Relaxed structures: MgIn2Se4

In MgIn2Se4, every Se atom was replaced by S or Te. Each began in the structure of MgIn2Se4, and the atoms and the lattice relaxed within its symmetry.

MgIn2Se4 (I-42m), relaxed in LDA (CP2K):
{"group": "I-42m", "cell": {"a": 5.721, "c": 11.496}, "sites": [["In", "4d", 0, 0.5, 0.25], ["Mg", "2a", 0, 0, 0], ["Se", "8i", 0.2223, 0.2223, 0.6104]]}

MgIn2S4 (I-42m), relaxed in PBEsol (our DFT code):
{"group": "I-42m", "cell": {"a": 5.528, "c": 11.303}, "sites": [["In", "4d", 0, 0.5, 0.25], ["Mg", "2a", 0, 0, 0], ["S", "8i", 0.2352, 0.2352, 0.3837]]}

MgIn2S4 (I-42m), relaxed in LDA (CP2K):
{"group": "I-42m", "cell": {"a": 5.465, "c": 11.096}, "sites": [["In", "4d", 0, 0.5, 0.25], ["Mg", "2a", 0, 0, 0], ["S", "8i", 0.2274, 0.2274, 0.3864]]}

MgIn2Te4 (I-42m), relaxed in r2SCAN (our DFT code):
{"group": "I-42m", "cell": {"a": 6.282, "c": 12.777}, "sites": [["In", "4d", 0, 0.5, 0.25], ["Mg", "2a", 0, 0, 0], ["Te", "8i", 0.2301, 0.2301, 0.6147]]}

MgIn2Te4 (I-42m), relaxed in PBEsol (our DFT code):
{"group": "I-42m", "cell": {"a": 6.219, "c": 12.434}, "sites": [["In", "4d", 0, 0.5, 0.25], ["Mg", "2a", 0, 0, 0], ["Te", "8i", 0.2223, 0.2223, 0.3894]]}

MgIn2Te4 (I-42m), relaxed in LDA (CP2K):
{"group": "I-42m", "cell": {"a": 6.179, "c": 12.335}, "sites": [["In", "4d", 0, 0.5, 0.25], ["Mg", "2a", 0, 0, 0], ["Te", "8i", 0.2203, 0.2203, 0.39]]}

MgIn2S4 (I-42m), held on the lattice of MgIn2Se4, relaxed in r2SCAN (our DFT code):
{"group": "I-42m", "cell": {"a": 5.816, "c": 11.891}, "sites": [["In", "4d", 0, 0.5, 0.25], ["Mg", "2a", 0, 0, 0], ["S", "8i", 0.2429, 0.2429, 0.8729]]}

MgIn2S4 (I-42m), held on the lattice of MgIn2Se4, relaxed in PBEsol (our DFT code):
{"group": "I-42m", "cell": {"a": 5.768, "c": 11.667}, "sites": [["In", "4d", 0, 0.5, 0.25], ["Mg", "2a", 0, 0, 0], ["S", "8i", 0.2488, 0.2488, 0.1243]]}

MgIn2S4 (I-42m), held on the lattice of MgIn2Se4, relaxed in LDA (CP2K):
{"group": "I-42m", "cell": {"a": 5.721, "c": 11.497}, "sites": [["In", "4d", 0, 0.5, 0.25], ["Mg", "2a", 0, 0, 0], ["S", "8i", 0.2439, 0.2439, 0.6221]]}
